Relaxed structures: ZrC

Shear strain was applied to ZrC between [110] and [001]. The strain is the decrease of the right angle between them, in hundredths of a radian. Only the atoms relaxed in the strained cells.

ZrC (Fm-3m), relaxed in revPBE (SIESTA):
{"group": "Fm-3m", "cell": {"a": 4.727}, "sites": [["C", "4b", 0, 0, 0.5], ["Zr", "4a", 0, 0, 0]]}

ZrC (Fm-3m), +1.12% shear strain between [110] and [001], relaxed in PBEsol (our DFT code):
{"group": "C2/m", "cell": {"a": 5.688, "b": 3.301, "c": 3.301, "beta": 124.84}, "sites": [["C", "2d", 0, 0.5, 0.5], ["Zr", "2a", 0, 0, 0]]}

ZrC (Fm-3m), +1.12% shear strain between [110] and [001], relaxed in LDA (Quantum ESPRESSO):
{"group": "C2/m", "cell": {"a": 5.654, "b": 3.282, "c": 3.282, "beta": 124.84}, "sites": [["C", "2d", 0, 0.5, 0.5], ["Zr", "2a", 0, 0, 0]]}

ZrC (Fm-3m), +1.12% shear strain between [110] and [001], relaxed in r2SCAN (our DFT code):
{"group": "C2/m", "cell": {"a": 5.74, "b": 3.332, "c": 3.332, "beta": 124.84}, "sites": [["C", "2d", 0, 0.5, 0.5], ["Zr", "2a", 0, 0, 0]]}

ZrC (Fm-3m), +1.12% shear strain between [110] and [001], relaxed in revPBE (SIESTA):
{"group": "C2/m", "cell": {"a": 5.759, "b": 3.343, "c": 3.343, "beta": 124.84}, "sites": [["C", "2d", 0, 0.5, 0.5], ["Zr", "2a", 0, 0, 0]]}

ZrC (Fm-3m), +2.25% shear strain between [110] and [001], relaxed in PBEsol (our DFT code):
{"group": "C2/m", "cell": {"a": 5.658, "b": 3.301, "c": 3.302, "beta": 124.4}, "sites": [["C", "2d", 0, 0.5, 0.5], ["Zr", "2a", 0, 0, 0]]}

ZrC (Fm-3m), +2.25% shear strain between [110] and [001], relaxed in LDA (Quantum ESPRESSO):
{"group": "C2/m", "cell": {"a": 5.624, "b": 3.282, "c": 3.282, "beta": 124.4}, "sites": [["C", "2d", 0, 0.5, 0.5], ["Zr", "2a", 0, 0, 0]]}

ZrC (Fm-3m), +2.25% shear strain between [110] and [001], relaxed in r2SCAN (our DFT code):
{"group": "C2/m", "cell": {"a": 5.709, "b": 3.332, "c": 3.332, "beta": 124.4}, "sites": [["C", "2d", 0, 0.5, 0.5], ["Zr", "2a", 0, 0, 0]]}

ZrC (Fm-3m), +2.25% shear strain between [110] and [001], relaxed in revPBE (SIESTA):
{"group": "C2/m", "cell": {"a": 5.728, "b": 3.343, "c": 3.343, "beta": 124.4}, "sites": [["C", "2d", 0, 0.5, 0.5], ["Zr", "2a", 0, 0, 0]]}

ZrC (Fm-3m), +3.38% shear strain between [110] and [001], relaxed in PBEsol (our DFT code):
{"group": "C2/m", "cell": {"a": 5.627, "b": 3.301, "c": 3.302, "beta": 123.97}, "sites": [["C", "2d", 0, 0.5, 0.5], ["Zr", "2a", 0, 0, 0]]}

ZrC (Fm-3m), +3.38% shear strain between [110] and [001], relaxed in LDA (Quantum ESPRESSO):
{"group": "C2/m", "cell": {"a": 5.594, "b": 3.282, "c": 3.282, "beta": 123.97}, "sites": [["C", "2d", 0, 0.5, 0.5], ["Zr", "2a", 0, 0, 0]]}

ZrC (Fm-3m), +3.38% shear strain between [110] and [001], relaxed in r2SCAN (our DFT code):
{"group": "C2/m", "cell": {"a": 5.678, "b": 3.332, "c": 3.332, "beta": 123.97}, "sites": [["C", "2d", 0, 0.5, 0.5], ["Zr", "2a", 0, 0, 0]]}

ZrC (Fm-3m), +3.38% shear strain between [110] and [001], relaxed in revPBE (SIESTA):
{"group": "C2/m", "cell": {"a": 5.697, "b": 3.343, "c": 3.343, "beta": 123.97}, "sites": [["C", "2d", 0, 0.5, 0.5], ["Zr", "2a", 0, 0, 0]]}
